Mn2FePb (F-43m)

Mn2FePb was built from Mn2FeGe (F-43m) by replacing Ge by Pb.

How was it computed?
The geometry is from r2SCAN (our DFT code, 500 eV cutoff) under symmetry constraints. Values from the hybrid HSE06 (our DFT code) and PBEsol (our DFT code) follow a separate relaxation.

Computing times, on virtual CPUs of a shared AMD EPYC server
Method | k-points | One run
r2SCAN (our DFT code) | 11×11×11 | 58 s on 1 CPU
r2SCAN (VASP) | 11×11×11 | not given
PBEsol (our DFT code) | 11×11×11 | 39 s on 1 CPU
rMGGAC (VASP) | 11×11×11 | not given
r2SCAN+rVV10 (our DFT code) | 11×11×11 | 30 s on 1 CPU
HSE06 (our DFT code) | 9×9×9 | 38 s on 12 CPUs
HSE03 (our DFT code) | 9×9×9 | 44 s on 12 CPUs
RPA@PBEsol (VASP) | n/a | not given
PBEsol+DMFT (w2dynamics) | 16×16×16 | not given
One run is the wall time to compute the 4-atom cell from scratch, at fixed geometry with those k-points, plus any analysis of its bands, orbitals and charges, which differs between methods. The RPA's time for a cell covers about twenty starts of its program, on the primitive cell and several k-meshes, which count as one run. DMFT's k-points and times are for primitive cells, which can have fewer atoms, and one run covers its bands and all the iterations of its loop.

A machine-learned potential finds that this structure, once disturbed, distorts and gains at least 51 meV per atom. r2SCAN tends to overstate a metal's moments. The formation energy's elemental references include antiferromagnetic fcc Mn. HSE06 tends to make a metal's bands too wide and its moments too large, so a GGA is often nearer to measurement. The density of states is a broadened average over interpolated bands, and can be 20% or more from the value at the Fermi level itself. Bulk Mn2FePb was computed with parallel spins. At its relaxed geometry under PBEsol, the lower of two antiparallel starts ends about 115 meV per magnetic atom lower, so the moment, gap and stability given are not the ground state's. That test may not hold for r2SCAN, which finds much larger moments.

Where are the atoms?
Cubic, F-43m (No. 216), with a = 6.433 Å
Mn 4a (0, 0, 0), 4c (1/4, 1/4, 1/4)
Fe 4b (0, 0, 1/2)
Pb 4d (1/4, 1/4, 3/4)

What is known of its stability?
At 0 K, r2SCAN finds it unstable in this magnetic order, though the hybrid HSE03 in our DFT code finds no imaginary vibration at the zone centre. In r2SCAN it is unstable against its elements. The RPA's numerical error is about 5 meV per atom in a crystal with a clear gap and 15 in one without (40 in a magnetic metal), or at times three times that, so it doesn't resolve smaller differences. Its formation energies count from magnetic elements whose own energies can be 0.1 to 0.2 eV per atom off. In RPA@PBEsol (VASP), at the r2SCAN geometry and so with some strain energy, this crystal's formation energy from the elements is 0.350 eV/atom.

What does the calculation predict?
Formation energy (eV/atom): r2SCAN gives 0.372, HSE06 gives 0.340, PBEsol gives 0.531
Spin moment per atom (μB): r2SCAN gives 2.62, HSE06 gives 2.95, PBEsol gives 1.91
Volume per atom (Å³): r2SCAN gives 16.64, HSE06 gives 18.68, PBEsol gives 14.38
Density of states at E_F (states/eV per atom): r2SCAN gives 1.09, HSE06 gives 0.43, PBEsol gives 1.03

It has no band gap in r2SCAN, and the states at the Fermi level are mainly Fe d and Mn d. It has none in HSE06 or HSE03 either. Dynamical mean-field theory (PBEsol+DMFT in w2dynamics; U = 6.6 eV and J = 0.82 eV on Fe d; U = 6 eV and J = 0.76 eV on Mn d) describes the paramagnet at 600 K. Such results depend on U and J. The paramagnet is a bad metal, in which d electrons of Mn scatter too strongly to form quasiparticles, so it has no mass enhancement. It has unscreened d moments of up to 3.7 μB.